Relaxed structures: MgGaAlS3Se

In MgGaAlS3Se, a fraction x of the Al atoms was replaced by V. Every composition used one cell of 14 atoms with 2 of these sites, and the atoms and the lattice relaxed.

MgGaAlS3Se (Cm), relaxed in r2SCAN (VASP):
{"group": "Cm", "cell": {"a": 10.478, "b": 7.791, "c": 7.854, "beta": 90.78}, "sites": [["Al", "2a", 0.0039, 0, 0.2413], ["Al", "2a", 0.0046, 0.5, 0.7559], ["Ga", "4b", 0.2438, 0.2538, 0.0042], ["Mg", "4b", 0.2541, 0.2453, 0.5042], ["S", "2a", 0.3734, 0.5, 0.0035], ["S", "2a", 0.3931, 0, 0.5162], ["S", "4b", 0.1204, 0.2448, 0.2392], ["S", "4b", 0.121, 0.2555, 0.765], ["Se", "2a", 0.3833, 0, 0.0178], ["Se", "2a", 0.4019, 0.5, 0.5033]]}

MgGaAlS3Se (Cm), relaxed in PBEsol (GPAW):
{"group": "Cm", "cell": {"a": 10.411, "b": 7.753, "c": 7.825, "beta": 90.77}, "sites": [["Al", "2a", 0.0036, 0, 0.2419], ["Al", "2a", 0.0045, 0.5, 0.7557], ["Ga", "4b", 0.2449, 0.2531, 0.0039], ["Mg", "4b", 0.2533, 0.2455, 0.5039], ["S", "2a", 0.3769, 0.5, 0.9979], ["S", "2a", 0.3952, 0, 0.511], ["S", "4b", 0.1173, 0.2501, 0.24], ["S", "4b", 0.1178, 0.2499, 0.7639], ["Se", "2a", 0.3873, 0, 0.0241], ["Se", "2a", 0.4048, 0.5, 0.5093]]}

Mg2Ga2AlVS6Se2 (Cm), spin-polarized, relaxed in PBEsol (GPAW):
{"group": "Cm", "cell": {"a": 10.554, "b": 7.743, "c": 7.772, "beta": 90.41}, "sites": [["Al", "2a", 0.0042, 0.5, 0.7555], ["Ga", "4b", 0.2439, 0.2542, 0.0029], ["Mg", "4b", 0.2546, 0.2447, 0.5054], ["S", "2a", 0.375, 0.5, 0.9992], ["S", "2a", 0.3956, 0, 0.5106], ["S", "4b", 0.1167, 0.2497, 0.7631], ["S", "4b", 0.1187, 0.2506, 0.2432], ["Se", "2a", 0.3844, 0, 0.0233], ["Se", "2a", 0.4064, 0.5, 0.5082], ["V", "2a", 0.0054, 0, 0.2372]]}

MgGaVS3Se (Cm), spin-polarized, relaxed in PBEsol (GPAW):
{"group": "Cm", "cell": {"a": 10.714, "b": 7.739, "c": 7.722, "beta": 90.66}, "sites": [["Ga", "4b", 0.2593, 0.2528, 0.9955], ["Mg", "4b", 0.2479, 0.2458, 0.4962], ["S", "2a", 0.1077, 0, 0.4886], ["S", "2a", 0.131, 0.5, 0.9984], ["S", "4b", 0.3841, 0.2498, 0.2389], ["S", "4b", 0.385, 0.2499, 0.7565], ["Se", "2a", 0.0972, 0.5, 0.4914], ["Se", "2a", 0.1192, 0, 0.9793], ["V", "2a", 0.4967, 0.5, 0.2423], ["V", "2a", 0.4981, 0, 0.7625]]}
